Relaxed structures: SiO2

Films of SiO2 with (10-10) faces were cut to different thicknesses. Each has the bulk's composition, and bare surfaces. The in-plane lattice was held at the bulk's, and all atoms relaxed.

The (10-10) surface of SiO2 (P3121), 5.7 Å film, relaxed in PBEsol:
12
Lattice="4.9497 0 0 0 5.442 0 0 0 18.5375" pbc="T T F"
O 4.037 0.451 6.189
Si 4.572 1.35 7.284
O 3.993 2.788 7.751
O 0.879 1.022 8.265
O 2.924 4.916 8.99
Si 3.911 3.63 9.141
Si 1.436 5.44 9.397
O 0.449 4.154 9.548
O 3.354 2.605 10.272
O 1.519 0.84 10.786
Si 2.097 2.278 11.254
O 1.562 3.177 12.349

The (10-10) surface of SiO2 (P3121), 10.0 Å film, relaxed in PBEsol:
21
Lattice="4.9497 0 0 0 5.442 0 0 0 22.8241" pbc="T T F"
O 3.87 0.342 6.84
Si 4.67 1.416 7.557
O 4.27 2.965 7.758
O 1.083 1.151 8.4
O 2.258 4.245 8.963
Si 3.731 3.622 9.146
Si 1.255 5.386 9.492
O 4.742 4.733 9.757
O 3.655 2.371 10.205
O 1.792 0.595 10.877
Si 2.723 1.814 11.412
O 1.792 3.033 11.947
O 3.655 1.257 12.619
O 4.742 4.337 13.067
Si 1.255 3.684 13.332
Si 3.731 0.006 13.679
O 2.258 4.825 13.862
O 1.083 2.477 14.424
O 4.27 0.663 15.066
Si 4.67 2.212 15.267
O 3.87 3.286 15.984
